Relaxed structures: Sr2MoO4

Shear strain was applied to Sr2MoO4 between [110] and [001]. The strain is the decrease of the right angle between them, in hundredths of a radian. Only the atoms relaxed in the strained cells.

Sr2MoO4 (I4/mmm), +1.2% shear strain between [110] and [001], relaxed in r2SCAN (VASP):
{"group": "C2/m", "cell": {"a": 5.513, "b": 5.513, "c": 7.013, "beta": 112.45}, "sites": [["Mo", "2a", 0, 0, 0], ["O", "4e", 0.25, 0.25, 0], ["O", "4i", 0.1617, 0, 0.3262], ["Sr", "4i", 0.1486, 0.5, 0.2982]]}

Sr2MoO4 (I4/mmm), +1.2% shear strain between [110] and [001], relaxed in PBEsol (VASP):
{"group": "C2/m", "cell": {"a": 5.486, "b": 5.486, "c": 6.954, "beta": 112.54}, "sites": [["Mo", "2a", 0, 0, 0], ["O", "4e", 0.25, 0.25, 0], ["O", "4i", 0.1621, 0, 0.3269], ["Sr", "4i", 0.1485, 0.5, 0.298]]}

Sr2MoO4 (I4/mmm), +2.4% shear strain between [110] and [001], relaxed in r2SCAN (VASP):
{"group": "C2/m", "cell": {"a": 5.513, "b": 5.513, "c": 6.983, "beta": 111.87}, "sites": [["Mo", "2a", 0, 0, 0], ["O", "4e", 0.25, 0.25, 0], ["O", "4i", 0.1603, 0, 0.3262], ["Sr", "4i", 0.1481, 0.5, 0.2982]]}

Sr2MoO4 (I4/mmm), +2.4% shear strain between [110] and [001], relaxed in PBEsol (VASP):
{"group": "C2/m", "cell": {"a": 5.486, "b": 5.486, "c": 6.924, "beta": 111.96}, "sites": [["Mo", "2a", 0, 0, 0], ["O", "4e", 0.25, 0.25, 0], ["O", "4i", 0.1608, 0, 0.3269], ["Sr", "4i", 0.1481, 0.5, 0.2981]]}

Sr2MoO4 (I4/mmm), +3.6% shear strain between [110] and [001], relaxed in r2SCAN (VASP):
{"group": "C2/m", "cell": {"a": 5.513, "b": 5.513, "c": 6.953, "beta": 111.28}, "sites": [["Mo", "2a", 0, 0, 0], ["O", "4e", 0.25, 0.25, 0], ["O", "4i", 0.1589, 0, 0.3262], ["Sr", "4i", 0.1476, 0.5, 0.2983]]}

Sr2MoO4 (I4/mmm), +3.6% shear strain between [110] and [001], relaxed in PBEsol (VASP):
{"group": "C2/m", "cell": {"a": 5.486, "b": 5.486, "c": 6.894, "beta": 111.37}, "sites": [["Mo", "2a", 0, 0, 0], ["O", "4e", 0.25, 0.25, 0], ["O", "4i", 0.1594, 0, 0.3269], ["Sr", "4i", 0.1477, 0.5, 0.2982]]}
